Relaxed structures: Mg2YAg

One point defect at a time was put into Mg2YAg: Y-on-Mg antisite (next to 4 Mg and 4 Y); Ag vacancy; C interstitial. The perfect cell has 32 atoms. Its lattice was held, and the atoms relaxed.

A neutral Y-on-Mg antisite (next to 4 Mg and 4 Y) in Mg2YAg (F-43m), 32-atom cell, relaxed in r2SCAN:
{"group": "F-43m", "cell": {"a": 14.173}, "sites": [["Ag", "4a", 0, 0, 0], ["Ag", "4b", 0, 0, 0.5], ["Ag", "24g", 0.0046, 0.25, 0.75], ["Mg", "4c", 0.25, 0.25, 0.25], ["Mg", "16e", 0.1207, 0.1207, 0.8793], ["Mg", "16e", 0.126, 0.126, 0.374], ["Mg", "24f", 0, 0, 0.2494], ["Y", "4d", 0.25, 0.25, 0.75], ["Y", "16e", 0.1219, 0.1219, 0.6219], ["Y", "16e", 0.126, 0.126, 0.126]]}

A neutral Y-on-Mg antisite (next to 4 Mg and 4 Y) in Mg2YAg (F-43m), 32-atom cell, relaxed in PBEsol:
{"group": "F-43m", "cell": {"a": 14.035}, "sites": [["Ag", "4a", 0, 0, 0], ["Ag", "4b", 0, 0, 0.5], ["Ag", "24g", 0.0037, 0.25, 0.75], ["Mg", "4c", 0.25, 0.25, 0.25], ["Mg", "16e", 0.1209, 0.1209, 0.8791], ["Mg", "16e", 0.1258, 0.1258, 0.3742], ["Mg", "24f", 0, 0, 0.2499], ["Y", "4d", 0.25, 0.25, 0.75], ["Y", "16e", 0.1226, 0.1226, 0.6226], ["Y", "16e", 0.1258, 0.1258, 0.1258]]}

A neutral Ag vacancy in Mg2YAg (F-43m), 32-atom cell, relaxed in r2SCAN:
{"group": "F-43m", "cell": {"a": 14.173}, "sites": [["Ag", "4b", 0, 0, 0.5], ["Ag", "24g", 0.0028, 0.25, 0.25], ["Mg", "4c", 0.25, 0.25, 0.25], ["Mg", "4d", 0.25, 0.25, 0.75], ["Mg", "16e", 0.1256, 0.1256, 0.3744], ["Mg", "16e", 0.1266, 0.1266, 0.8734], ["Mg", "24f", 0, 0, 0.2555], ["Y", "16e", 0.1219, 0.1219, 0.1219], ["Y", "16e", 0.1263, 0.1263, 0.6263]]}

A neutral Ag vacancy in Mg2YAg (F-43m), 32-atom cell, relaxed in PBEsol:
{"group": "F-43m", "cell": {"a": 14.035}, "sites": [["Ag", "4b", 0, 0, 0.5], ["Ag", "24g", 0.0026, 0.25, 0.25], ["Mg", "4c", 0.25, 0.25, 0.25], ["Mg", "4d", 0.25, 0.25, 0.75], ["Mg", "16e", 0.1257, 0.1257, 0.3743], ["Mg", "16e", 0.1264, 0.1264, 0.8736], ["Mg", "24f", 0, 0, 0.2554], ["Y", "16e", 0.1224, 0.1224, 0.1224], ["Y", "16e", 0.1262, 0.1262, 0.6262]]}

A neutral C interstitial in Mg2YAg (F-43m), 32-atom cell, relaxed in r2SCAN:
33
Lattice="0 7.0866 7.0866 7.0866 0 7.0866 7.0866 7.0866 0" pbc="T T T"
Ag 1.372 1.798 1.772
C 3.521 1.798 1.772
Ag 5.332 5.372 1.796
Mg 3.587 3.474 3.447
Y 7.11 3.647 3.62
Mg 7.075 7.086 3.571
Ag 5.332 1.823 5.345
Ag 1.855 5.342 5.315
Mg 5.209 5.342 5.315
Ag 8.978 5.342 5.315
Ag 5.332 8.861 5.284
Mg 8.853 8.877 5.342
Y 7.109 7.037 7.01
Mg 7.103 10.694 7.049
Mg 7.075 3.598 7.059
Mg 10.634 7.161 7.134
Y 10.631 10.635 7.108
Mg 3.586 7.21 7.183
Y 3.583 10.538 7.205
Ag 5.332 5.311 8.834
Mg 8.853 5.369 8.85
Mg 5.609 8.885 8.858
Ag 8.754 8.885 8.858
Mg 12.521 8.885 8.858
Mg 8.853 12.402 8.866
Y 3.583 7.232 10.511
Y 10.631 7.135 10.608
Mg 10.634 10.609 10.582
Mg 7.103 7.076 10.667
Y 14.136 10.728 10.701
Mg 8.853 8.893 12.375
Mg 12.212 12.428 12.401
Y 14.136 14.129 14.102

A neutral C interstitial in Mg2YAg (F-43m), 32-atom cell, relaxed in PBEsol:
33
Lattice="0 7.0175 7.0175 7.0175 0 7.0175 7.0175 7.0175 0" pbc="T T T"
Ag 1.359 1.781 1.754
C 3.476 1.781 1.755
Ag 5.28 5.317 1.778
Mg 3.556 3.446 3.419
Mg 7.004 7.013 3.54
Y 7.041 3.61 3.583
Ag 5.28 8.774 5.236
Ag 5.28 1.805 5.291
Ag 1.839 5.289 5.263
Mg 5.154 5.29 5.263
Ag 8.885 5.289 5.263
Mg 8.768 8.792 5.282
Y 7.042 6.969 6.943
Mg 7.004 3.566 6.986
Y 10.527 10.529 7.042
Mg 7.034 10.595 6.976
Mg 3.555 7.134 7.107
Mg 10.528 7.093 7.066
Y 3.552 10.442 7.129
Ag 5.28 5.263 8.748
Mg 8.768 5.309 8.766
Mg 5.565 8.798 8.771
Ag 8.67 8.799 8.772
Mg 12.397 8.798 8.772
Mg 8.768 12.288 8.779
Y 3.552 7.155 10.416
Y 10.527 7.069 10.502
Mg 10.528 10.504 10.478
Mg 7.034 7.002 10.568
Y 13.994 10.622 10.596
Mg 8.768 8.806 12.261
Mg 12.094 12.307 12.281
Y 13.995 13.992 13.965
